Relaxed structures from a DFT study of interstitial N in ZnInGaO4 (R3m)

They can include metastable forms and reference structures, such as a clean host or a free molecule. Learned potentials proposed many of the starting structures, and made any amorphous part.

A periodic cell (Ga9In9NO36Zn9, net moment 1 μB), relaxed in HSE06:
64
Lattice="-4.966 -8.6013 0 4.966 -8.6013 0 -1.6553 -4.7785 8.5883" pbc="T T T"
Zn -1.654 -14.335 0.037
Zn -4.941 -8.632 0.019
Zn -1.637 -8.633 0.004
O 0.01 -15.318 0.573
O 1.571 -12.467 0.593
O -1.57 -12.424 0.616
O 0.03 -9.571 0.582
O 3.311 -9.55 0.582
O -3.271 -9.531 0.616
O -1.707 -6.763 0.606
O 1.649 -6.723 0.572
N 0.411 -3.661 0.763
O 0.015 -17.234 2.543
Ga -0.001 -15.311 2.532
O -1.661 -14.354 2.474
O 3.318 -11.498 2.467
O -1.617 -8.617 2.54
Ga 1.65 -6.699 2.549
O -0.011 -5.761 2.536
O 1.665 -14.354 2.567
Ga -1.616 -12.433 2.567
Ga 1.67 -12.442 2.554
O 0.036 -11.463 2.603
Ga -3.269 -9.554 2.587
Ga 0.02 -9.564 2.578
Ga 3.324 -9.589 2.551
O 1.675 -8.616 2.563
Ga -1.65 -6.717 2.583
Ga 0.042 -3.825 2.649
O -3.217 -11.434 2.738
O -1.648 -18.209 4.496
O -3.301 -15.293 4.491
O -0.028 -15.299 4.467
O -1.603 -12.504 4.499
O -4.984 -12.44 4.534
O 1.709 -12.427 4.506
O -0.008 -9.552 4.532
O -3.283 -9.512 4.543
O -1.643 -6.727 4.532
In -0.009 -17.212 5.524
In 1.657 -14.338 5.512
In -3.288 -11.488 5.477
In 0.033 -11.493 5.52
In 1.661 -8.621 5.521
In -1.646 -14.356 5.58
In 3.318 -11.478 5.65
In 0.005 -5.753 5.564
In -1.669 -8.618 5.707
O -1.665 -16.268 6.606
O -3.306 -13.39 6.616
O 0.022 -13.395 6.615
O -1.637 -10.632 6.552
O -4.935 -10.519 6.612
O 1.655 -10.512 6.643
O -3.398 -7.583 6.579
O 0.042 -7.643 6.611
O -1.646 -4.804 6.638
Zn -4.723 -16.136 8.532
Zn 1.372 -16.138 8.525
Zn -1.703 -10.849 8.487
O -2.162 -8.907 8.506
Zn -1.652 -16.238 8.571
Zn 0.018 -13.39 8.574
Zn -4.958 -10.537 8.583

A periodic cell (Ga9In9NO36Zn9, charge -1), relaxed in HSE06:
64
Lattice="-4.966 -8.6013 0 4.966 -8.6013 0 -1.6553 -4.7785 8.5883" pbc="T T T"
Zn 1.623 -14.345 0.031
Zn -4.822 -8.587 0.012
Zn 3.308 -5.805 0.003
Zn -1.648 -3.021 0.029
Zn -3.339 -11.473 0.069
O -0.005 -15.307 0.636
O -1.642 -12.466 0.583
O 1.623 -12.452 0.629
N 3.704 -9.847 0.645
O -3.207 -9.563 0.634
O -0.095 -9.6 0.608
O -1.668 -6.703 0.603
O 1.59 -6.592 0.617
O 0.024 -3.919 0.636
O 1.655 -8.611 2.441
O 1.654 -14.346 2.529
Ga -1.676 -12.428 2.526
O -3.333 -11.464 2.477
Ga 3.336 -9.584 2.512
Ga 0.011 -15.286 2.621
O -1.666 -14.358 2.592
Ga 1.646 -12.454 2.617
O 0.002 -11.472 2.593
Ga 0.002 -9.556 2.562
Ga -3.295 -9.55 2.576
O -1.639 -8.582 2.622
Ga -1.681 -6.691 2.627
Ga 1.634 -6.708 2.554
O -0.031 -5.769 2.643
Ga -0.008 -3.852 2.574
O 0.056 -17.163 2.711
O 3.295 -11.552 2.698
O -1.74 -12.384 4.441
O -1.696 -18.147 4.486
O -3.342 -15.344 4.503
O -4.925 -12.416 4.507
O -3.297 -9.591 4.518
O 0.013 -9.522 4.509
O 0.025 -15.228 4.581
O 1.612 -12.484 4.584
O -1.734 -6.663 4.585
In -0.015 -17.192 5.504
In -1.714 -14.327 5.479
In 3.301 -11.47 5.511
In -0.049 -11.437 5.488
In -0.027 -5.744 5.535
In -3.335 -11.461 5.604
In -1.681 -8.572 5.565
In 1.644 -8.612 5.641
In 1.582 -14.273 5.942
O -0.283 -13.235 6.549
O -1.668 -16.24 6.621
O -3.342 -13.387 6.611
O -5.003 -10.49 6.629
O -1.679 -10.483 6.615
O 1.636 -10.529 6.624
O -3.355 -7.723 6.649
O -1.538 -4.716 6.62
O -0.021 -7.645 6.665
O 1.356 -13.826 8.225
Zn -0.374 -13.191 8.532
Zn -1.65 -16.273 8.586
Zn -3.333 -13.363 8.566
Zn -1.714 -10.512 8.569

A periodic cell (Ga9In9NO36Zn9, charge -3), relaxed in HSE06:
64
Lattice="-4.966 -8.6013 0 4.966 -8.6013 0 -1.6553 -4.7785 8.5883" pbc="T T T"
Zn -1.665 -14.271 0.087
Zn 1.642 -14.326 0.056
Zn 3.294 -11.462 0.057
Zn 1.594 -8.627 0.086
Zn 0.019 -5.747 0.085
Zn -4.906 -8.637 0.174
O -3.178 -9.635 0.434
O -0.015 -15.288 0.55
O -1.631 -12.301 0.466
O -0.095 -9.641 0.467
O 1.62 -12.405 0.562
O 3.3 -9.547 0.551
O -1.659 -6.717 0.563
O 1.67 -6.701 0.586
O 0.019 -3.81 0.563
O -1.653 -14.047 2.349
O -4.694 -8.758 2.3
O 1.408 -8.751 2.353
O 1.646 -14.332 2.454
Ga -1.641 -12.301 2.488
O -3.314 -11.482 2.536
O 3.303 -11.462 2.455
Ga -3.185 -9.63 2.469
Ga -0.1 -9.632 2.489
O -1.645 -8.593 2.538
O -0.007 -5.731 2.474
Ga -0.148 -15.37 2.576
Ga 1.673 -12.434 2.582
O 0.021 -11.481 2.556
Ga 3.305 -9.388 2.578
Ga 1.841 -6.799 2.587
Ga -1.662 -6.664 2.563
Ga -0.027 -3.831 2.562
N -1.617 -16.267 3.312
O -4.997 -12.413 4.514
O -1.648 -12.366 4.505
O 1.669 -12.433 4.549
O -3.291 -9.57 4.492
O -0.05 -9.596 4.507
O -1.682 -6.672 4.514
O 1.452 -6.579 4.531
O 0.223 -15.143 4.558
O 3.29 -9.823 4.56
In -0.064 -17.167 5.335
In -1.653 -14.371 5.354
In 1.683 -8.59 5.362
In -3.322 -11.45 5.583
In -0.005 -11.468 5.632
In -1.679 -8.603 5.583
In -0.043 -5.711 5.619
In 1.675 -14.312 5.728
In 3.299 -11.498 5.726
O -1.657 -16.247 6.472
O -3.284 -13.354 6.555
O -4.943 -10.481 6.648
O -3.327 -7.683 6.649
O -0.012 -7.683 6.557
O -0.057 -13.366 6.666
O -1.674 -10.504 6.671
O 1.613 -10.472 6.667
O -1.638 -4.788 6.725
Zn -1.63 -16.262 8.43
Zn -3.28 -13.361 8.495
Zn -0.004 -7.684 8.497

A periodic cell (Ga9In9NO36Zn9, charge -2, net moment 1 μB), relaxed in HSE06:
64
Lattice="-4.966 -8.6013 0 4.966 -8.6013 0 -1.6553 -4.7785 8.5883" pbc="T T T"
Zn 1.651 -14.319 0.027
Zn 3.292 -11.476 0.027
Zn -1.662 -14.271 0.069
Zn -4.946 -8.614 0.139
Zn 1.595 -8.63 0.068
Zn 0.019 -5.747 0.065
O -1.647 -12.319 0.478
O -3.228 -9.607 0.467
O -0.089 -9.619 0.478
O -0.012 -15.262 0.569
O 1.624 -12.408 0.572
O 3.278 -9.564 0.569
O -1.655 -6.708 0.567
O 1.679 -6.705 0.583
O 0.014 -3.817 0.567
O 0.208 -17.323 2.305
O -1.678 -14.065 2.413
O 1.409 -8.719 2.414
O 1.661 -14.326 2.472
Ga -1.661 -12.3 2.508
O -3.323 -11.463 2.53
O 0.006 -11.473 2.545
O 3.304 -11.479 2.472
Ga -3.23 -9.605 2.486
Ga -0.112 -9.615 2.507
O -1.667 -8.595 2.53
Ga 1.834 -6.794 2.532
Ga -1.646 -6.669 2.549
O 0.022 -5.748 2.499
Ga -0.015 -3.843 2.549
Ga -0.091 -15.271 2.562
Ga 1.665 -12.431 2.579
Ga 3.247 -9.489 2.562
N -1.491 -16.343 3.217
O -3.346 -15.272 4.484
O -4.977 -12.431 4.5
O -1.659 -12.356 4.523
O 1.66 -12.428 4.539
O -3.317 -9.554 4.492
O -0.062 -9.59 4.523
O -1.656 -6.68 4.5
O 0.18 -15.116 4.563
O 3.248 -9.801 4.564
In -0.07 -17.163 5.339
In -1.625 -14.319 5.471
In 1.655 -8.637 5.47
In 0.009 -5.741 5.527
In -0.01 -11.463 5.616
In -3.326 -11.441 5.581
In -1.687 -8.603 5.581
In 1.692 -14.312 5.692
In 3.308 -11.514 5.692
O -1.649 -16.252 6.495
O -3.301 -13.376 6.554
O -4.951 -10.487 6.631
O -3.326 -7.671 6.631
O 0.001 -7.656 6.554
O -0.032 -13.351 6.672
O -1.679 -10.5 6.67
O 1.613 -10.5 6.672
O -1.615 -4.802 6.691
Zn -1.642 -16.257 8.468
Zn -3.309 -13.371 8.509
Zn -0.009 -7.655 8.509

A periodic cell (Ga9In9NO36Zn9, charge +3), relaxed in DD-RSH-CAM:
64
Lattice="-4.966 -8.6013 0 4.966 -8.6013 0 -1.6553 -4.7785 8.5883" pbc="T T T"
Zn 3.272 -11.411 0.007
Zn 4.93 -8.578 0.03
O 1.608 -12.395 0.53
Zn 0.481 -5.468 0.462
O -0.02 -15.261 0.576
O -1.698 -12.421 0.585
O -0.007 -9.556 0.57
O -3.309 -9.54 0.582
O 3.284 -9.522 0.58
O 0.018 -3.66 0.633
O 1.823 -6.743 0.684
O 1.768 -14.379 2.318
O -1.655 -8.453 2.402
O -0.058 -5.753 2.393
O 0.001 -17.183 2.518
Ga 0.032 -15.273 2.542
Ga -1.663 -12.414 2.525
Ga 1.65 -12.436 2.475
O 3.25 -11.437 2.469
Ga -3.31 -9.493 2.521
Ga -0.025 -9.533 2.521
Ga 3.285 -9.537 2.53
Ga -0.08 -3.745 2.542
O -1.621 -14.306 2.622
O -0.011 -11.458 2.562
O 1.618 -8.622 2.577
Ga 1.722 -6.735 2.625
O -3.339 -11.434 2.66
Ga -1.649 -6.641 2.803
O 1.684 -12.52 4.411
O -0.164 -3.923 4.421
O -1.674 -18.16 4.469
O -3.377 -15.277 4.497
O 0.06 -15.26 4.483
O -1.679 -12.354 4.522
O -0.124 -9.556 4.5
O -3.249 -9.52 4.499
O -1.679 -6.618 4.606
In -3.505 -11.532 5.16
In 0.09 -11.524 5.315
In -0.033 -17.176 5.51
In -1.668 -14.33 5.5
In 3.24 -11.478 5.528
In 1.632 -8.598 5.514
In -1.68 -8.5 5.514
In 1.61 -14.312 5.679
In -0.036 -5.734 5.663
O -3.343 -13.418 6.539
O -5.035 -10.509 6.503
O 1.576 -10.521 6.537
O -1.686 -16.23 6.564
O -0.061 -13.303 6.578
O -3.327 -7.676 6.615
O -0.032 -7.679 6.602
O -1.692 -4.745 6.646
O -1.513 -10.388 7.001
N -2.545 -11.042 7.149
O -2.842 -11.305 8.288
Zn -0.289 -18.948 8.424
Zn -1.693 -16.225 8.541
Zn -3.311 -13.631 8.461
Zn 1.684 -10.507 8.524
Zn -4.953 -16.187 8.559
Zn -0.003 -13.375 8.564

A periodic cell (Ga9In9NO36Zn9, charge +2, net moment 1 μB), relaxed in DD-RSH-CAM:
64
Lattice="-4.966 -8.6013 0 4.966 -8.6013 0 -1.6553 -4.7785 8.5883" pbc="T T T"
Zn -0.018 -17.174 0.027
Zn 3.281 -11.428 0.02
Zn 0.363 -5.536 0.391
O 1.622 -12.413 0.543
O 0.031 -15.251 0.569
O -1.677 -12.413 0.591
O -3.282 -9.518 0.575
O -0.009 -9.546 0.566
O 3.296 -9.524 0.577
O 0.033 -3.671 0.635
O 1.818 -6.719 0.675
O 1.776 -14.374 2.371
O -1.649 -8.45 2.395
O -0.063 -5.762 2.394
O 0.005 -17.183 2.507
Ga 0.041 -15.274 2.53
Ga -1.65 -12.409 2.53
Ga 1.645 -12.43 2.491
O -0.006 -11.451 2.538
O 3.256 -11.443 2.483
Ga -3.302 -9.494 2.515
Ga -0.021 -9.533 2.521
Ga 3.286 -9.537 2.522
O 1.62 -8.617 2.549
Ga -0.065 -3.758 2.529
O -1.609 -14.307 2.603
O -3.329 -11.434 2.646
Ga 1.719 -6.725 2.599
Ga -1.641 -6.651 2.828
O -1.694 -18.145 4.445
O 1.64 -12.498 4.438
O -0.158 -3.93 4.414
O -3.375 -15.284 4.473
O 0.05 -15.269 4.476
O -1.676 -12.371 4.513
O -0.116 -9.552 4.493
O -3.255 -9.513 4.483
O -1.68 -6.66 4.633
In -3.509 -11.533 5.191
In 0.034 -11.501 5.43
In -0.042 -17.186 5.514
In -1.677 -14.338 5.512
In 3.219 -11.473 5.517
In 1.63 -8.597 5.517
In -1.683 -8.556 5.598
In 1.598 -14.329 5.674
In -0.042 -5.752 5.667
O -3.357 -13.461 6.53
O -5.113 -10.5 6.475
O -1.688 -16.232 6.566
O -0.06 -13.333 6.596
O 1.585 -10.51 6.554
O -3.345 -7.679 6.629
O -0.016 -7.679 6.616
O -1.706 -4.753 6.636
N -2.607 -10.994 7.039
O -1.433 -10.393 6.955
O -2.975 -11.237 8.274
Zn -0.124 -19.008 8.425
Zn -3.257 -19.094 8.543
Zn -1.677 -16.226 8.549
Zn -3.283 -13.489 8.471
Zn -4.931 -16.185 8.576
Zn -0.004 -13.364 8.582

A periodic cell (Ga9In9NO36Zn9, charge +1, net moment 2 μB), relaxed in DD-RSH-CAM:
64
Lattice="-4.966 -8.6013 0 4.966 -8.6013 0 -1.6553 -4.7785 8.5883" pbc="T T T"
O -1.661 -12.426 0.541
O -1.645 -6.695 0.549
O 1.629 -6.682 0.549
O -0.011 -3.849 0.548
O 0.007 -15.282 0.573
O 1.619 -12.479 0.562
O -3.283 -9.546 0.576
O -0.077 -9.548 0.557
O 3.695 -9.403 0.669
O -3.327 -11.467 2.448
O 1.722 -8.643 2.432
Ga 0.006 -15.29 2.538
O -1.656 -14.349 2.478
O 1.664 -14.335 2.505
Ga -1.664 -12.423 2.491
Ga 1.66 -12.414 2.521
O 0.006 -11.463 2.485
O 3.307 -11.403 2.462
Ga -3.302 -9.558 2.538
Ga 0.017 -9.555 2.512
O -1.643 -8.598 2.538
Ga -1.648 -6.69 2.517
Ga 1.662 -6.71 2.512
O 0.008 -5.736 2.512
Ga -0.01 -3.813 2.518
O 0.007 -17.198 2.604
Ga 3.341 -9.542 2.752
O -3.311 -15.336 4.448
O -1.683 -12.414 4.419
O -0.001 -15.28 4.476
O -4.986 -12.406 4.451
O 1.675 -12.415 4.454
O -3.309 -9.59 4.464
O 0.049 -9.537 4.452
O -1.662 -6.679 4.463
O -1.673 -18.157 4.588
In 0.009 -17.204 5.53
In -1.682 -14.333 5.467
In 1.642 -14.332 5.506
In -3.315 -11.473 5.522
In -0.008 -11.447 5.457
In -1.635 -8.613 5.462
In 0.003 -5.741 5.464
In 3.304 -11.479 5.565
In 1.641 -8.588 5.637
O -0.063 -13.323 6.479
O -3.287 -7.703 6.5
O -1.653 -4.787 6.548
O -1.642 -16.217 6.586
O -3.332 -13.385 6.551
O -4.962 -10.524 6.596
O -1.65 -10.511 6.556
O 1.635 -10.531 6.595
O -0.025 -7.626 6.582
Zn -6.317 -13.211 8.429
Zn -0.37 -13.194 8.387
Zn -3.338 -8.052 8.4
N 1.139 -14.613 8.546
Zn -3.337 -13.374 8.537
Zn -1.655 -10.512 8.536
Zn -1.662 -16.241 8.565
Zn -4.971 -10.537 8.582
Zn 1.649 -10.515 8.575
Zn -0.009 -7.641 8.576

A periodic cell (Ga9In9NO36Zn9, net moment 1 μB), relaxed in DD-RSH-CAM:
64
Lattice="-4.966 -8.6013 0 4.966 -8.6013 0 -1.6553 -4.7785 8.5883" pbc="T T T"
Zn -1.652 -14.339 0.045
Zn -4.942 -8.629 0.025
Zn -1.64 -8.632 0.012
Zn -3.294 -5.754 0.003
O 0.014 -15.315 0.586
O 1.579 -12.455 0.601
O -1.577 -12.423 0.624
O 0.026 -9.575 0.588
O 3.307 -9.556 0.59
O -3.269 -9.535 0.622
O -1.693 -6.766 0.611
O 1.645 -6.726 0.58
N 0.401 -3.662 0.784
O 0.015 -17.232 2.538
Ga 0.002 -15.309 2.538
O -1.661 -14.355 2.478
O 3.318 -11.496 2.486
O -1.619 -8.617 2.546
O -0.008 -5.759 2.544
O 1.669 -14.352 2.559
Ga -1.619 -12.432 2.571
Ga 1.669 -12.441 2.557
O 0.033 -11.465 2.596
Ga -3.271 -9.557 2.588
Ga 0.02 -9.566 2.579
Ga 3.324 -9.587 2.553
O 1.673 -8.617 2.555
Ga -1.646 -6.716 2.581
Ga 1.65 -6.701 2.552
O -3.22 -11.436 2.728
Ga 0.038 -3.825 2.672
O -1.648 -18.201 4.496
O -3.303 -15.297 4.49
O -0.025 -15.299 4.467
O -1.609 -12.499 4.499
O -4.977 -12.439 4.544
O 1.701 -12.43 4.507
O 0.002 -9.558 4.527
O -3.29 -9.52 4.539
O -1.645 -6.716 4.527
In -0.009 -17.211 5.52
In 1.656 -14.338 5.513
In -3.289 -11.488 5.484
In 0.029 -11.494 5.517
In 1.662 -8.622 5.518
In -1.646 -14.355 5.566
In 3.315 -11.478 5.636
In 0.004 -5.753 5.559
In -1.669 -8.618 5.671
O -1.639 -10.621 6.538
O -1.665 -16.265 6.597
O -3.304 -13.397 6.608
O 0.019 -13.396 6.608
O -4.944 -10.519 6.606
O 1.656 -10.515 6.633
O -3.39 -7.59 6.563
O 0.034 -7.646 6.596
O -1.645 -4.8 6.63
Zn -4.724 -16.137 8.524
Zn 1.391 -16.147 8.519
Zn -1.698 -10.826 8.483
O -2.159 -8.906 8.526
Zn -1.653 -16.248 8.577
Zn 0.016 -13.392 8.581

A periodic cell (Ga9In9NO36Zn9, charge -1), relaxed in DD-RSH-CAM:
64
Lattice="-4.966 -8.6013 0 4.966 -8.6013 0 -1.6553 -4.7785 8.5883" pbc="T T T"
Zn 1.627 -14.348 0.038
Zn 0.001 -11.49 0.007
Zn -4.844 -8.584 0.008
Zn 3.303 -5.796 0.011
Zn -1.65 -3.026 0.025
Zn -3.346 -11.467 0.078
O -0.004 -15.301 0.643
O -1.648 -12.456 0.601
O 1.621 -12.457 0.635
O -3.221 -9.552 0.641
O -0.088 -9.586 0.613
O -1.664 -6.704 0.61
O 1.589 -6.601 0.627
O 0.02 -3.92 0.647
N 3.693 -9.85 0.659
O 1.656 -14.347 2.538
Ga -1.677 -12.426 2.536
O -3.333 -11.462 2.484
Ga 3.333 -9.584 2.528
O 1.652 -8.608 2.456
Ga 0.011 -15.286 2.623
O -1.666 -14.357 2.586
Ga 1.645 -12.455 2.618
O 0.002 -11.47 2.585
Ga 0.001 -9.555 2.564
Ga -3.301 -9.546 2.578
O -1.641 -8.585 2.613
Ga -1.677 -6.694 2.628
Ga 1.634 -6.704 2.56
O -0.03 -5.767 2.634
Ga -0.01 -3.851 2.579
O 0.054 -17.16 2.7
O 3.293 -11.554 2.688
O -1.737 -12.384 4.445
O -1.689 -18.152 4.493
O -3.338 -15.334 4.506
O -4.929 -12.417 4.506
O -3.3 -9.586 4.517
O 0.009 -9.532 4.509
O 0.012 -15.237 4.58
O 1.612 -12.473 4.582
O -1.715 -6.674 4.58
In -0.014 -17.192 5.505
In -1.711 -14.324 5.484
In 3.301 -11.472 5.512
In -0.047 -11.44 5.491
In -0.026 -5.742 5.532
In -3.336 -11.46 5.587
In -1.68 -8.575 5.558
In 1.641 -8.61 5.625
In 1.585 -14.274 5.92
O -0.266 -13.244 6.538
O -1.674 -16.245 6.615
O -3.341 -13.382 6.604
O -4.999 -10.493 6.62
O -1.682 -10.486 6.607
O 1.637 -10.521 6.618
O -3.351 -7.714 6.634
O -1.547 -4.722 6.603
O -0.02 -7.647 6.655
O 1.369 -13.846 8.217
Zn -0.343 -13.202 8.533
Zn -3.338 -13.369 8.573
Zn -1.705 -10.51 8.576

A periodic cell (Ga9In9NO36Zn9, charge -3), relaxed in DD-RSH-CAM:
64
Lattice="-4.966 -8.6013 0 4.966 -8.6013 0 -1.6553 -4.7785 8.5883" pbc="T T T"
Zn -1.664 -14.28 0.094
Zn 1.642 -14.329 0.062
Zn 3.298 -11.462 0.063
Zn 1.602 -8.624 0.093
Zn 0.018 -5.747 0.094
Zn -4.911 -8.634 0.172
O -3.186 -9.63 0.444
O -1.633 -12.309 0.472
O -0.089 -9.635 0.473
O -0.014 -15.289 0.566
O 1.62 -12.405 0.565
O 3.301 -9.548 0.566
O -1.658 -6.721 0.572
O 1.668 -6.7 0.603
O 0.023 -3.808 0.572
O -4.692 -8.76 2.301
O -1.652 -14.045 2.356
O 1.406 -8.752 2.36
O 1.65 -14.33 2.458
Ga -1.643 -12.305 2.491
O -3.308 -11.477 2.53
O 0.014 -11.477 2.548
O 3.303 -11.467 2.459
Ga -3.19 -9.627 2.473
Ga -0.098 -9.629 2.492
O -1.647 -8.601 2.532
O -0.017 -5.725 2.475
Ga -0.15 -15.372 2.579
Ga 1.671 -12.433 2.576
Ga 3.304 -9.385 2.58
Ga 1.845 -6.801 2.593
Ga -1.663 -6.665 2.563
Ga -0.027 -3.83 2.562
N -1.616 -16.268 3.3
O -4.988 -12.411 4.509
O -1.649 -12.368 4.508
O 1.662 -12.429 4.54
O -3.293 -9.569 4.497
O -0.049 -9.594 4.509
O -1.678 -6.68 4.509
O 1.464 -6.584 4.536
O 0.209 -15.151 4.565
O 3.291 -9.807 4.566
In -0.058 -17.17 5.339
In -1.652 -14.364 5.361
In 1.677 -8.593 5.368
In -0.006 -11.467 5.625
In -3.32 -11.449 5.58
In -1.679 -8.605 5.58
In -0.045 -5.71 5.599
In 1.677 -14.311 5.7
In 3.299 -11.5 5.699
O -1.658 -16.246 6.464
O -3.294 -13.352 6.55
O -4.948 -10.497 6.641
O -3.315 -7.67 6.642
O -0.018 -7.675 6.552
O -0.041 -13.362 6.657
O -1.671 -10.505 6.664
O 1.617 -10.487 6.657
O -1.641 -4.787 6.7
Zn -1.64 -16.257 8.437
Zn -3.284 -13.371 8.498
Zn 0.003 -7.676 8.5

A periodic cell (Ga9In9NO36Zn9, charge -2, net moment 1 μB), relaxed in DD-RSH-CAM:
64
Lattice="-4.966 -8.6013 0 4.966 -8.6013 0 -1.6553 -4.7785 8.5883" pbc="T T T"
Zn 1.648 -14.323 0.036
Zn 3.295 -11.47 0.036
Zn -1.661 -14.277 0.074
Zn -4.946 -8.614 0.143
Zn 1.601 -8.627 0.074
Zn 0.017 -5.746 0.071
O -1.649 -12.323 0.485
O -3.231 -9.605 0.476
O -0.085 -9.615 0.485
O -0.015 -15.266 0.585
O 1.625 -12.408 0.576
O 3.28 -9.559 0.585
O -1.656 -6.709 0.575
O 1.678 -6.704 0.594
O 0.015 -3.815 0.575
O 0.209 -17.324 2.316
O -1.679 -14.067 2.411
O 1.409 -8.718 2.412
O 1.662 -14.325 2.474
Ga -1.662 -12.305 2.509
O -3.319 -11.461 2.525
O 0.001 -11.47 2.536
O 3.304 -11.481 2.474
Ga -3.233 -9.603 2.488
Ga -0.108 -9.613 2.509
O -1.667 -8.6 2.525
Ga 1.831 -6.792 2.534
Ga -1.647 -6.671 2.548
O 0.015 -5.744 2.496
Ga -0.013 -3.841 2.549
Ga -0.094 -15.275 2.57
Ga 1.663 -12.429 2.575
Ga 3.248 -9.485 2.57
N -1.494 -16.342 3.226
O -3.345 -15.273 4.482
O -4.971 -12.432 4.495
O -1.659 -12.359 4.522
O 1.657 -12.427 4.532
O -3.318 -9.554 4.494
O -0.06 -9.589 4.522
O -1.652 -6.683 4.495
O 0.176 -15.118 4.566
O 3.247 -9.798 4.566
In -0.067 -17.165 5.343
In -1.624 -14.318 5.471
In 1.655 -8.638 5.471
In 0.01 -5.741 5.519
In -0.011 -11.463 5.611
In -3.325 -11.443 5.577
In -1.686 -8.603 5.577
In 1.693 -14.311 5.676
In 3.307 -11.514 5.676
O -1.648 -16.252 6.488
O -3.303 -13.378 6.546
O 0.002 -7.655 6.546
O -4.953 -10.498 6.624
O -3.317 -7.665 6.624
O -0.029 -13.348 6.662
O -1.678 -10.5 6.659
O 1.612 -10.504 6.662
O -1.62 -4.799 6.67
Zn -1.647 -16.253 8.476
Zn -3.31 -13.377 8.511
Zn -0.004 -7.651 8.512

A periodic cell (Ga9In9NO36Zn9, charge +1, net moment 2 μB), relaxed in HSE06:
64
Lattice="-4.966 -8.6013 0 4.966 -8.6013 0 -1.6553 -4.7785 8.5883" pbc="T T T"
O -0.018 -15.273 0.54
O -1.643 -12.43 0.541
O 3.309 -9.546 0.531
O 1.671 -6.665 0.538
O 1.616 -12.355 0.551
O -3.322 -9.569 0.568
O 0.011 -9.591 0.569
O 0.022 -3.755 0.558
O -1.594 -7.113 0.652
O 1.728 -14.374 2.413
O 1.645 -8.587 2.446
O -0.061 -5.763 2.449
O 0.011 -17.195 2.481
Ga 0.023 -15.286 2.509
O -1.651 -14.344 2.513
Ga -1.653 -12.431 2.517
Ga 1.663 -12.442 2.511
O -3.307 -11.479 2.503
O 0.004 -11.484 2.541
O 3.308 -11.474 2.493
Ga -3.311 -9.567 2.539
Ga 0.006 -9.566 2.536
Ga 3.304 -9.548 2.489
Ga 1.639 -6.685 2.514
Ga -0.007 -3.831 2.524
O -1.657 -8.614 2.604
Ga -1.654 -6.726 2.746
O -1.679 -18.136 4.422
O 0.044 -15.264 4.45
O -3.342 -15.28 4.452
O 1.663 -12.484 4.453
O -4.961 -12.447 4.459
O -1.672 -12.421 4.467
O -3.321 -9.563 4.48
O 0.03 -9.541 4.466
O -1.667 -6.673 4.589
In -0.015 -17.181 5.467
In -1.65 -14.332 5.462
In -3.32 -11.457 5.525
In 0.02 -11.481 5.461
In 3.288 -11.472 5.457
In -1.649 -8.608 5.531
In 1.656 -8.594 5.526
In 1.639 -14.329 5.648
In 0.004 -5.723 5.572
O -5.047 -10.486 6.491
O -1.592 -10.505 6.511
O -1.661 -16.223 6.556
O -3.301 -13.377 6.561
O -0.032 -13.366 6.591
O 1.656 -10.519 6.56
O -3.33 -7.674 6.595
O 0.012 -7.643 6.607
O -1.648 -4.748 6.606
Zn -0.329 -18.889 8.397
Zn -3.305 -13.757 8.428
Zn -1.329 -10.282 8.408
Zn -1.673 -16.234 8.527
N -3.324 -10.878 8.532
Zn 1.655 -10.511 8.526
Zn -4.947 -16.235 8.577
Zn 1.646 -16.235 8.561
Zn -0.011 -13.37 8.568
Zn 3.31 -13.369 8.57
